Relaxed structures: Ca2BiSbO6

One point defect at a time was put into Ca2BiSbO6: O vacancy (4-fold site); Ca-on-Sb antisite; Bi interstitial. The perfect cell has 40 atoms. Its lattice was held, and the atoms relaxed.

Ca2BiSbO6 (R3), relaxed in PBEsol:
{"group": "R3", "cell": {"a": 5.725, "c": 14.926}, "sites": [["Bi", "3a", 0, 0, 0.7806], ["Ca", "3a", 0, 0, 0.5084], ["Ca", "3a", 0, 0, 0.9999], ["O", "9b", 0.0197, 0.7364, 0.3814], ["O", "9b", 0.0553, 0.3458, 0.8935], ["Sb", "3a", 0, 0, 0.2927]]}

A neutral O vacancy (4-fold site) in Ca2BiSbO6 (R3), 40-atom cell, relaxed in r2SCAN:
39
Lattice="-5.7326 -3.3097 4.9941 0 6.6195 4.9941 -5.7326 3.3097 -4.9941" pbc="T T T"
Ca -2.833 1.632 -2.381
Ca -8.564 1.69 -2.375
Ca -5.803 6.556 -2.379
O -6.346 1.656 -1.632
O -3.902 3.536 -1.602
O -6.619 4.607 -1.475
Sb -5.596 3.233 -0.539
Ca -8.52 4.909 -0.089
Ca -0.057 0.028 0.015
O -7.933 -0.214 0.713
O -2.265 -0.187 0.679
O -10.591 2.014 0.688
O -1.578 3.176 0.693
O -7.757 6.996 0.706
O -4.442 8.216 0.747
O -7.214 3.119 0.788
O -4.918 4.632 0.863
Bi -3.064 1.716 1.542
Bi -8.625 1.643 1.731
Bi -5.717 6.631 1.675
Ca -5.792 3.41 2.75
O -6.39 -1.574 3.387
O -4.035 0.222 3.354
O -6.732 1.381 3.384
O -3.552 3.358 3.411
O -6.951 5.235 3.41
O -1.196 5.175 3.407
O -3.953 6.322 3.392
O -9.663 6.381 3.423
O -9.33 3.416 3.451
Sb -5.72 0.001 4.372
Sb -8.648 4.996 4.4
Sb -2.9 4.953 4.377
Ca -5.794 6.589 4.949
Ca -8.56 1.691 4.992
O -5.021 1.396 5.685
O -7.695 3.709 5.682
O -4.479 4.854 5.677
Bi -5.689 3.284 6.705

A neutral O vacancy (4-fold site) in Ca2BiSbO6 (R3), 40-atom cell, relaxed in PBEsol:
39
Lattice="-5.7246 -3.3051 4.9752 0 6.6102 4.9752 -5.7246 3.3051 -4.9752" pbc="T T T"
Ca -2.83 1.639 -2.381
Ca -8.559 1.683 -2.378
Ca -5.787 6.545 -2.373
O -6.366 1.626 -1.634
O -3.886 3.539 -1.606
O -6.645 4.601 -1.504
Sb -5.603 3.226 -0.545
Ca -8.511 4.904 -0.073
Ca -0.05 0.031 0.02
O -7.902 -0.228 0.721
O -2.237 -0.192 0.694
O -10.579 2.005 0.692
O -1.574 3.182 0.71
O -7.755 6.971 0.706
O -4.441 8.22 0.749
O -7.223 3.151 0.804
O -4.91 4.634 0.864
Bi -3.049 1.709 1.562
Bi -8.607 1.645 1.734
Bi -5.713 6.626 1.677
Ca -5.781 3.408 2.724
O -4.012 0.235 3.327
O -6.383 -1.585 3.367
O -6.73 1.393 3.364
O -3.542 3.338 3.38
O -9.317 3.389 3.427
O -6.919 5.219 3.395
O -1.171 5.171 3.386
O -3.949 6.335 3.378
O -9.655 6.378 3.4
Sb -5.71 0.005 4.353
Sb -2.89 4.949 4.354
Sb -8.633 4.983 4.38
Ca -5.786 6.577 4.928
Ca -8.557 1.679 4.979
O -4.998 1.39 5.676
O -7.703 3.682 5.675
O -4.473 4.861 5.66
Bi -5.689 3.279 6.687

A neutral Ca-on-Sb antisite in Ca2BiSbO6 (R3), 40-atom cell, spin-polarized, relaxed in r2SCAN:
{"group": "R3", "cell": {"a": 11.465, "c": 14.982}, "sites": [["Bi", "3a", 0, 0, 0.2215], ["Bi", "9b", 0.1672, 0.8314, 0.5499], ["Ca", "3a", 0, 0, 0.0004], ["Ca", "3a", 0, 0, 0.4971], ["Ca", "3a", 0, 0, 0.7177], ["Ca", "9b", 0.1661, 0.8293, 0.824], ["Ca", "9b", 0.1675, 0.3359, 0.3312], ["O", "9b", 0.014, 0.6438, 0.62], ["O", "9b", 0.0176, 0.1557, 0.6105], ["O", "9b", 0.023, 0.2018, 0.9502], ["O", "9b", 0.0257, 0.3553, 0.1045], ["O", "9b", 0.0341, 0.8597, 0.1065], ["O", "9b", 0.1484, 0.6758, 0.1062], ["O", "9b", 0.178, 0.7026, 0.4503], ["O", "9b", 0.1786, 0.4745, 0.9518], ["Sb", "9b", 0.1661, 0.3346, 0.0408]]}

A neutral Ca-on-Sb antisite in Ca2BiSbO6 (R3), 40-atom cell, spin-polarized, relaxed in PBEsol:
{"group": "R3", "cell": {"a": 11.449, "c": 14.926}, "sites": [["Bi", "3a", 0, 0, 0.221], ["Bi", "9b", 0.1671, 0.832, 0.5493], ["Ca", "3a", 0, 0, 0.0002], ["Ca", "3a", 0, 0, 0.498], ["Ca", "3a", 0, 0, 0.718], ["Ca", "9b", 0.1652, 0.8292, 0.8245], ["Ca", "9b", 0.168, 0.3371, 0.3309], ["O", "9b", 0.0125, 0.6434, 0.6194], ["O", "9b", 0.0165, 0.1545, 0.6102], ["O", "9b", 0.0233, 0.2008, 0.9499], ["O", "9b", 0.0242, 0.3554, 0.1052], ["O", "9b", 0.0327, 0.8599, 0.1072], ["O", "9b", 0.1482, 0.6743, 0.107], ["O", "9b", 0.177, 0.4741, 0.9515], ["O", "9b", 0.1771, 0.7018, 0.4493], ["Sb", "9b", 0.1662, 0.3347, 0.0413]]}

A neutral Bi interstitial in Ca2BiSbO6 (R3), 40-atom cell, relaxed in r2SCAN:
{"group": "R3", "cell": {"a": 11.465, "c": 14.982}, "sites": [["Bi", "3a", 0, 0, 0.6011], ["Bi", "3a", 0, 0, 0.7931], ["Bi", "9b", 0.0038, 0.4994, 0.7214], ["Ca", "3a", 0, 0, 0.4022], ["Ca", "3a", 0, 0, 0.9985], ["Ca", "9b", 0.0011, 0.502, 0.9956], ["Ca", "9b", 0.1625, 0.8261, 0.836], ["O", "9b", 0.0024, 0.1404, 0.1184], ["O", "9b", 0.016, 0.1916, 0.4598], ["O", "9b", 0.0193, 0.6425, 0.1255], ["O", "9b", 0.0216, 0.3548, 0.606], ["O", "9b", 0.0449, 0.8348, 0.6271], ["O", "9b", 0.1556, 0.4562, 0.4477], ["O", "9b", 0.159, 0.6747, 0.5983], ["O", "9b", 0.1621, 0.1361, 0.2872], ["Sb", "3a", 0, 0, 0.2043], ["Sb", "9b", 0.1625, 0.3364, 0.5418]]}

A neutral Bi interstitial in Ca2BiSbO6 (R3), 40-atom cell, relaxed in PBEsol:
{"group": "R3", "cell": {"a": 11.449, "c": 14.926}, "sites": [["Bi", "3a", 0, 0, 0.1], ["Bi", "3a", 0, 0, 0.2931], ["Bi", "9b", 0.0041, 0.4995, 0.2207], ["Ca", "3a", 0, 0, 0.4983], ["Ca", "3a", 0, 0, 0.9015], ["Ca", "9b", 0.0015, 0.5023, 0.4962], ["Ca", "9b", 0.1626, 0.8263, 0.3356], ["O", "9b", 0.0003, 0.1397, 0.6167], ["O", "9b", 0.0013, 0.313, 0.4399], ["O", "9b", 0.0166, 0.1904, 0.9599], ["O", "9b", 0.0179, 0.6426, 0.6251], ["O", "9b", 0.0444, 0.8347, 0.1289], ["O", "9b", 0.1547, 0.456, 0.9473], ["O", "9b", 0.1581, 0.6723, 0.0988], ["O", "9b", 0.1631, 0.137, 0.7873], ["Sb", "3a", 0, 0, 0.7038], ["Sb", "9b", 0.163, 0.3366, 0.0424]]}
